Relaxed structures: Mn3FePt2Ni6

In Mn3FePt2Ni6, one Mn atom in 6 (next to 1 Fe, 8 Ni and 3 Pt) was replaced by Zn or Ag. All runs used one cell of 24 atoms, in which the atoms and the lattice relaxed.

Zn substituting for Mn (next to 1 Fe, 8 Ni and 3 Pt) in Mn3FePt2Ni6 (Pmm2), 1 in 6, spin-polarized, relaxed in PBEsol:
{"group": "Fmm2", "cell": {"a": 7.124, "b": 10.259, "c": 15.514}, "sites": [["Fe", "4a", 0, 0, 0.4966], ["Fe", "4a", 0, 0, 0.9982], ["Mn", "4a", 0, 0, 0.6648], ["Mn", "8c", 0, 0.2488, 0.5027], ["Mn", "8c", 0, 0.2496, 0.8337], ["Ni", "16e", 0.2492, 0.1259, 0.9196], ["Ni", "16e", 0.2494, 0.1229, 0.5799], ["Ni", "16e", 0.2497, 0.1256, 0.7509], ["Pt", "4a", 0, 0, 0.3349], ["Pt", "4a", 0, 0, 0.8345], ["Pt", "8c", 0, 0.2491, 0.666], ["Zn", "4a", 0, 0, 0.1648]]}

Ag substituting for Mn (next to 1 Fe, 8 Ni and 3 Pt) in Mn3FePt2Ni6 (Pmm2), 1 in 6, spin-polarized, relaxed in PBEsol:
{"group": "Fmm2", "cell": {"a": 7.099, "b": 10.362, "c": 15.652}, "sites": [["Ag", "4a", 0, 0, 0.1632], ["Fe", "4a", 0, 0, 0.4969], ["Fe", "4a", 0, 0, 0.9963], ["Mn", "4a", 0, 0, 0.6656], ["Mn", "8c", 0, 0.2497, 0.8339], ["Mn", "8c", 0, 0.2498, 0.0027], ["Ni", "16e", 0.2464, 0.1245, 0.5775], ["Ni", "16e", 0.249, 0.1264, 0.9194], ["Ni", "16e", 0.2499, 0.1277, 0.7533], ["Pt", "4a", 0, 0, 0.3372], ["Pt", "4a", 0, 0, 0.8342], ["Pt", "8c", 0, 0.2439, 0.6663]]}
